Crystal record: Mn2NiGa (F-43m)

Mn2NiGa was modelled from Fe2NiSi (F-43m) by replacing Si by Ga, then replacing Fe by Mn.

How was it computed?
Structure relaxed by r2SCAN in our DFT code. Relaxed separately: the hybrid HSE06 (our DFT code).

Computing times, on virtual CPUs of a shared AMD EPYC server
Method | k-points | One run
r2SCAN (our DFT code) | 11×11×11 | 55 s on 1 CPU
r2SCAN-L (VASP) | 11×11×11 | not given
r2SCAN+rVV10 (our DFT code) | 11×11×11 | 29 s on 1 CPU
HSE06 (our DFT code) | 9×9×9 | 55 s on 8 CPUs
HSEsol (our DFT code) | 9×9×9 | 35 s on 8 CPUs
PBEsol+DMFT (w2dynamics) | 18×18×18 | not given
One run is the wall time to compute the 4-atom cell from scratch, at fixed geometry with those k-points, plus any analysis of its bands, orbitals and charges, which differs between methods. DMFT's k-points and times are for primitive cells, which can have fewer atoms, and one run covers its bands and all the iterations of its loop.

r2SCAN tends to overstate a metal's moments. The formation energy's elemental references include antiferromagnetic fcc Mn. HSE06 tends to make a metal's bands too wide and its moments too large, so a GGA is often nearer to measurement. The density of states is a broadened average over interpolated bands, and can be 20% or more from the value at the Fermi level itself. Bulk Mn2NiGa was computed with parallel spins. At its relaxed geometry under PBEsol, one antiparallel start ends about 35 meV per magnetic atom higher, and no other order was tried. That test may not hold for r2SCAN, which finds much larger moments.

What does the calculation predict?
Property | r2SCAN | HSE06
Formation energy (eV/atom) | −0.187 | −0.218
Spin moment per atom (μB) | 2.21 | 2.25
Volume per atom (Å³) | 13.63 | 14.10
Density of states at E_F (states/eV per atom) | 0.90 | 0.12

It has no band gap in r2SCAN, and the states at the Fermi level are mainly Mn d. It has none in HSE06 or HSEsol either. PBEsol+SOC in the program VASP disagrees on the density of states at E_F, giving 1.63 states/eV per atom. All-electron PBEsol in the program FLEUR disagrees on the density of states at E_F, giving 1.62 states/eV per atom. Dynamical mean-field theory (PBEsol+DMFT in w2dynamics; U = 6 eV and J = 0.76 eV on Mn d; U = 8.5 eV and J = 0.93 eV on Ni d) describes the paramagnet at 600 K. Such results depend on U and J. The paramagnet is a bad metal, in which d electrons of Mn scatter too strongly to form quasiparticles, so it has no mass enhancement. It has unscreened d moments of up to 3.5 μB.

What has been measured?
The measured lattice constant a is 5.9072 Å (quoted by Barman et al., 2007), while r2SCAN gives 6.019 Å. The measured volume per atom is 12.88 Å³ (quoted by Barman et al., 2007), while r2SCAN gives 13.63 Å³.

What is known of its stability?
At 0 K, r2SCAN finds no imaginary vibration at the zone centre, though PBEsol in our DFT code finds it unstable against strain.

Where are the atoms?
The crystal is cubic (F-43m). Its primitive cell in extended XYZ format, in Å:
4
Lattice="0 3.0095 3.0095 3.0095 0 3.0095 3.0095 3.0095 0" pbc="T T T"
Ga 1.505 1.505 1.505
Mn 0 0 0
Mn 4.514 4.514 4.514
Ni 3.01 3.01 3.01